Relaxed structures: RuCoNiAl3

In RuCoNiAl3, one Al atom in 12 (next to 6 Al, 4 Co and 4 Ni) was replaced by Si, Sn or Pb. All runs used one cell of 24 atoms, in which the atoms and the lattice relaxed.

RuCoNiAl3 (P4mm), relaxed in PBEsol:
{"group": "P4mm", "cell": {"a": 2.925, "c": 8.5}, "sites": [["Al", "1b", 0.5, 0.5, 0.1701], ["Al", "1b", 0.5, 0.5, 0.5028], ["Al", "1b", 0.5, 0.5, 0.8276], ["Co", "1a", 0, 0, 0.6591], ["Ni", "1a", 0, 0, 0.3396], ["Ru", "1a", 0, 0, 0.0009]]}

RuCoNiAl3 (P4mm), relaxed in HSE06:
{"group": "P4mm", "cell": {"a": 2.927, "c": 8.471}, "sites": [["Al", "1a", 0, 0, 0.1663], ["Al", "1a", 0, 0, 0.5029], ["Al", "1a", 0, 0, 0.8315], ["Co", "1b", 0.5, 0.5, 0.6587], ["Ni", "1b", 0.5, 0.5, 0.3396], ["Ru", "1b", 0.5, 0.5, 0.0011]]}

Si substituting for Al (next to 6 Al, 4 Co and 4 Ni) in RuCoNiAl3 (P4mm), 1 in 12, spin-polarized, relaxed in PBEsol:
{"group": "I4mm", "cell": {"a": 5.846, "c": 16.913}, "sites": [["Al", "2a", 0, 0, 0.1635], ["Al", "2a", 0, 0, 0.3352], ["Al", "2a", 0, 0, 0.6658], ["Al", "2a", 0, 0, 0.8372], ["Al", "2a", 0, 0, 0.9991], ["Al", "4b", 0, 0.5, 0.1646], ["Al", "4b", 0, 0.5, 0.3366], ["Al", "4b", 0, 0.5, 0.499], ["Co", "8c", 0.244, 0.244, 0.4221], ["Ni", "8c", 0.2424, 0.2424, 0.5788], ["Ru", "8c", 0.2499, 0.2499, 0.2496], ["Si", "2a", 0, 0, 0.4969]]}

Si substituting for Al (next to 6 Al, 4 Co and 4 Ni) in RuCoNiAl3 (P4mm), 1 in 12, spin-polarized, relaxed in r2SCAN (doubtful):
{"group": "I4mm", "cell": {"a": 5.866, "c": 16.905}, "sites": [["Al", "2a", 0, 0, 0.1638], ["Al", "2a", 0, 0, 0.3354], ["Al", "2a", 0, 0, 0.6661], ["Al", "2a", 0, 0, 0.8372], ["Al", "2a", 0, 0, 0.9988], ["Al", "4b", 0, 0.5, 0.165], ["Al", "4b", 0, 0.5, 0.3366], ["Al", "4b", 0, 0.5, 0.4987], ["Co", "8c", 0.2442, 0.2442, 0.4222], ["Ni", "8c", 0.2426, 0.2426, 0.5787], ["Ru", "8c", 0.2499, 0.2499, 0.2495], ["Si", "2a", 0, 0, 0.4963]]}

Si substituting for Al (next to 6 Al, 4 Co and 4 Ni) in RuCoNiAl3 (P4mm), 1 in 12, spin-polarized, relaxed in HSE06 (doubtful):
{"group": "I4mm", "cell": {"a": 5.898, "c": 16.849}, "sites": [["Al", "2a", 0, 0, 0.1656], ["Al", "2a", 0, 0, 0.3338], ["Al", "2a", 0, 0, 0.6677], ["Al", "2a", 0, 0, 0.8356], ["Al", "2a", 0, 0, 0.9987], ["Al", "4b", 0, 0.5, 0.1669], ["Al", "4b", 0, 0.5, 0.3348], ["Al", "4b", 0, 0.5, 0.4986], ["Co", "8c", 0.2445, 0.2445, 0.4223], ["Ni", "8c", 0.2423, 0.2423, 0.5789], ["Ru", "8c", 0.2499, 0.2499, 0.2493], ["Si", "2a", 0, 0, 0.4958]]}

Sn substituting for Al (next to 6 Al, 4 Co and 4 Ni) in RuCoNiAl3 (P4mm), 1 in 12, spin-polarized, relaxed in PBEsol:
{"group": "I4mm", "cell": {"a": 5.911, "c": 17.047}, "sites": [["Al", "2a", 0, 0, 0.1677], ["Al", "2a", 0, 0, 0.335], ["Al", "2a", 0, 0, 0.4975], ["Al", "2a", 0, 0, 0.667], ["Al", "2a", 0, 0, 0.8332], ["Al", "4b", 0, 0.5, 0.1657], ["Al", "4b", 0, 0.5, 0.3352], ["Al", "4b", 0, 0.5, 0.4983], ["Co", "8c", 0.2458, 0.2458, 0.4189], ["Ni", "8c", 0.2405, 0.2405, 0.5817], ["Ru", "8c", 0.2497, 0.2497, 0.2495], ["Sn", "2a", 0, 0, 0.0009]]}

Sn substituting for Al (next to 6 Al, 4 Co and 4 Ni) in RuCoNiAl3 (P4mm), 1 in 12, spin-polarized, relaxed in r2SCAN (doubtful):
{"group": "I4mm", "cell": {"a": 5.936, "c": 17.04}, "sites": [["Al", "2a", 0, 0, 0.1672], ["Al", "2a", 0, 0, 0.3331], ["Al", "2a", 0, 0, 0.6683], ["Al", "2a", 0, 0, 0.835], ["Al", "2a", 0, 0, 0.9973], ["Al", "4b", 0, 0.5, 0.1661], ["Al", "4b", 0, 0.5, 0.3352], ["Al", "4b", 0, 0.5, 0.4979], ["Co", "8c", 0.2455, 0.2455, 0.919], ["Ni", "8c", 0.2406, 0.2406, 0.0815], ["Ru", "8c", 0.2498, 0.2498, 0.7494], ["Sn", "2a", 0, 0, 0.5005]]}

Sn substituting for Al (next to 6 Al, 4 Co and 4 Ni) in RuCoNiAl3 (P4mm), 1 in 12, spin-polarized, relaxed in HSE06 (doubtful):
{"group": "I4mm", "cell": {"a": 5.968, "c": 17.036}, "sites": [["Al", "2a", 0, 0, 0.1699], ["Al", "2a", 0, 0, 0.3335], ["Al", "2a", 0, 0, 0.498], ["Al", "2a", 0, 0, 0.6681], ["Al", "2a", 0, 0, 0.8314], ["Al", "4b", 0, 0.5, 0.1676], ["Al", "4b", 0, 0.5, 0.3333], ["Al", "4b", 0, 0.5, 0.4984], ["Co", "8c", 0.2448, 0.2448, 0.4193], ["Ni", "8c", 0.2402, 0.2402, 0.5817], ["Ru", "8c", 0.25, 0.25, 0.7489], ["Sn", "2a", 0, 0, 0.001]]}

Pb substituting for Al (next to 6 Al, 4 Co and 4 Ni) in RuCoNiAl3 (P4mm), 1 in 12, spin-polarized, relaxed in PBEsol:
{"group": "I4mm", "cell": {"a": 5.941, "c": 17.06}, "sites": [["Al", "2a", 0, 0, 0.1682], ["Al", "2a", 0, 0, 0.3322], ["Al", "2a", 0, 0, 0.6692], ["Al", "2a", 0, 0, 0.8345], ["Al", "2a", 0, 0, 0.9967], ["Al", "4b", 0, 0.5, 0.1658], ["Al", "4b", 0, 0.5, 0.3347], ["Al", "4b", 0, 0.5, 0.4982], ["Co", "8c", 0.2435, 0.2435, 0.9182], ["Ni", "8c", 0.235, 0.235, 0.0822], ["Pb", "2a", 0, 0, 0.5023], ["Ru", "8c", 0.2497, 0.2497, 0.7495]]}

Pb substituting for Al (next to 6 Al, 4 Co and 4 Ni) in RuCoNiAl3 (P4mm), 1 in 12, spin-polarized, relaxed in r2SCAN (doubtful):
{"group": "I4mm", "cell": {"a": 5.966, "c": 17.056}, "sites": [["Al", "2a", 0, 0, 0.1683], ["Al", "2a", 0, 0, 0.3321], ["Al", "2a", 0, 0, 0.6699], ["Al", "2a", 0, 0, 0.8346], ["Al", "2a", 0, 0, 0.9965], ["Al", "4b", 0, 0.5, 0.1662], ["Al", "4b", 0, 0.5, 0.3348], ["Al", "4b", 0, 0.5, 0.4978], ["Co", "8c", 0.2431, 0.2431, 0.9183], ["Ni", "8c", 0.2351, 0.2351, 0.0821], ["Pb", "2a", 0, 0, 0.502], ["Ru", "8c", 0.2498, 0.2498, 0.7494]]}

Pb substituting for Al (next to 6 Al, 4 Co and 4 Ni) in RuCoNiAl3 (P4mm), 1 in 12, spin-polarized, relaxed in HSE06 (doubtful):
{"group": "I4mm", "cell": {"a": 5.998, "c": 17.074}, "sites": [["Al", "2a", 0, 0, 0.1688], ["Al", "2a", 0, 0, 0.3301], ["Al", "2a", 0, 0, 0.6714], ["Al", "2a", 0, 0, 0.833], ["Al", "2a", 0, 0, 0.9977], ["Al", "4b", 0, 0.5, 0.1677], ["Al", "4b", 0, 0.5, 0.3327], ["Al", "4b", 0, 0.5, 0.4986], ["Co", "8c", 0.2422, 0.2422, 0.9186], ["Ni", "8c", 0.2347, 0.2347, 0.0822], ["Pb", "2a", 0, 0, 0.5025], ["Ru", "8c", 0.2499, 0.2499, 0.2489]]}
